Relaxed structures: MgYPt2

Films of MgYPt2 with (110) faces were cut to different thicknesses. Each has the bulk's composition, and bare surfaces. The in-plane lattice was held at the bulk's, and all atoms relaxed.

MgYPt2 (Fm-3m), relaxed in PBEsol:
{"group": "Fm-3m", "cell": {"a": 6.641}, "sites": [["Mg", "4b", 0, 0, 0.5], ["Pt", "8c", 0.25, 0.25, 0.25], ["Y", "4a", 0, 0, 0]]}

MgYPt2 (Fm-3m), relaxed in r2SCAN+SOC:
{"group": "Fm-3m", "cell": {"a": 6.681}, "sites": [["Mg", "4b", 0, 0, 0.5], ["Pt", "8c", 0.25, 0.25, 0.25], ["Y", "4a", 0, 0, 0]]}

The (110) surface of MgYPt2 (Fm-3m), 4.7 Å film, relaxed in r2SCAN:
8
Lattice="4.7296 0 0 0 6.6887 0 0 0 15.348" pbc="T T F"
Y 2.365 3.344 6.313
Mg 2.365 0 6.645
Pt 0 1.461 6.715
Pt 0 5.228 6.715
Pt 2.365 1.884 8.633
Pt 2.365 4.805 8.633
Mg 0 3.344 8.703
Y 0 0 9.035

The (110) surface of MgYPt2 (Fm-3m), 4.7 Å film, relaxed in PBEsol:
8
Lattice="4.6959 0 0 0 6.6409 0 0 0 15.348" pbc="T T F"
Y 2.348 3.32 6.318
Mg 2.348 0 6.614
Pt 0 1.457 6.731
Pt 0 5.184 6.731
Pt 2.348 1.864 8.617
Pt 2.348 4.777 8.617
Mg 0 3.32 8.734
Y 0 0 9.03

The (110) surface of MgYPt2 (Fm-3m), 4.7 Å film, relaxed in r2SCAN+SOC:
8
Lattice="4.7241 0 0 0 6.6809 0 0 0 15.348" pbc="T T F"
Y 2.362 3.34 6.298
Mg 2.362 0 6.653
Pt 0 1.449 6.722
Pt 0 5.232 6.722
Pt 2.362 1.891 8.626
Pt 2.362 4.79 8.626
Mg 0 3.34 8.695
Y 0 0 9.05

The (110) surface of MgYPt2 (Fm-3m), 7.0 Å film, relaxed in r2SCAN:
12
Lattice="4.7296 0 0 0 6.6887 0 0 0 17.6961" pbc="T T F"
Y 2.365 3.344 6.422
Mg 2.365 0 6.488
Pt 0 1.606 6.638
Pt 0 5.083 6.638
Y 0 0 8.848
Pt 2.365 1.785 8.848
Mg 0 3.344 8.848
Pt 2.365 4.904 8.848
Pt 0 1.606 11.058
Pt 0 5.083 11.058
Mg 2.365 0 11.208
Y 2.365 3.344 11.274

The (110) surface of MgYPt2 (Fm-3m), 7.0 Å film, relaxed in PBEsol:
12
Lattice="4.6959 0 0 0 6.6409 0 0 0 17.6961" pbc="T T F"
Y 2.348 3.32 6.439
Mg 2.348 0 6.489
Pt 0 1.603 6.656
Pt 0 5.038 6.656
Y 0 0 8.848
Pt 2.348 1.77 8.848
Mg 0 3.32 8.848
Pt 2.348 4.871 8.848
Pt 0 1.603 11.04
Pt 0 5.038 11.04
Mg 2.348 0 11.207
Y 2.348 3.32 11.257

The (110) surface of MgYPt2 (Fm-3m), 7.0 Å film, relaxed in r2SCAN+SOC:
12
Lattice="4.7241 0 0 0 6.6809 0 0 0 17.6961" pbc="T T F"
Y 2.362 3.34 6.413
Mg 2.362 0 6.498
Pt 0 1.601 6.638
Pt 0 5.08 6.638
Y 0 0 8.848
Pt 2.362 1.791 8.848
Mg 0 3.34 8.848
Pt 2.362 4.89 8.848
Pt 0 1.601 11.058
Pt 0 5.08 11.058
Mg 2.362 0 11.198
Y 2.362 3.34 11.283

The (110) surface of MgYPt2 (Fm-3m), 9.4 Å film, relaxed in r2SCAN:
16
Lattice="4.7296 0 0 0 6.6887 0 0 0 20.0441" pbc="T T F"
Y 2.365 3.344 6.287
Mg 2.365 0 6.476
Pt 0 1.519 6.642
Pt 0 5.17 6.642
Pt 2.365 1.771 8.643
Pt 2.365 4.918 8.643
Mg 0 3.344 8.683
Y 0 0 8.979
Y 2.365 3.344 11.065
Mg 2.365 0 11.361
Pt 0 1.574 11.401
Pt 0 5.115 11.401
Pt 2.365 1.825 13.402
Pt 2.365 4.863 13.402
Mg 0 3.344 13.569
Y 0 0 13.757

The (110) surface of MgYPt2 (Fm-3m), 9.4 Å film, relaxed in PBEsol:
16
Lattice="4.6959 0 0 0 6.6409 0 0 0 20.0441" pbc="T T F"
Y 2.348 3.32 6.348
Mg 2.348 0 6.477
Pt 0 1.535 6.685
Pt 0 5.106 6.685
Pt 2.348 1.732 8.687
Pt 2.348 4.908 8.687
Mg 0 3.32 8.756
Y 0 0 8.972
Y 2.348 3.32 11.072
Mg 2.348 0 11.288
Pt 0 1.588 11.357
Pt 0 5.053 11.357
Pt 2.348 1.785 13.359
Pt 2.348 4.856 13.359
Mg 0 3.32 13.567
Y 0 0 13.696

The (110) surface of MgYPt2 (Fm-3m), 9.4 Å film, relaxed in r2SCAN+SOC:
16
Lattice="4.7241 0 0 0 6.6809 0 0 0 20.0441" pbc="T T F"
Y 2.362 3.34 6.25
Mg 2.362 0 6.47
Pt 0 1.492 6.64
Pt 0 5.188 6.64
Pt 2.362 1.785 8.606
Pt 2.362 4.896 8.606
Mg 0 3.34 8.658
Y 0 0 9.003
Y 2.362 3.34 11.042
Mg 2.362 0 11.386
Pt 0 1.555 11.438
Pt 0 5.126 11.438
Pt 2.362 1.848 13.404
Pt 2.362 4.833 13.404
Mg 0 3.34 13.574
Y 0 0 13.794
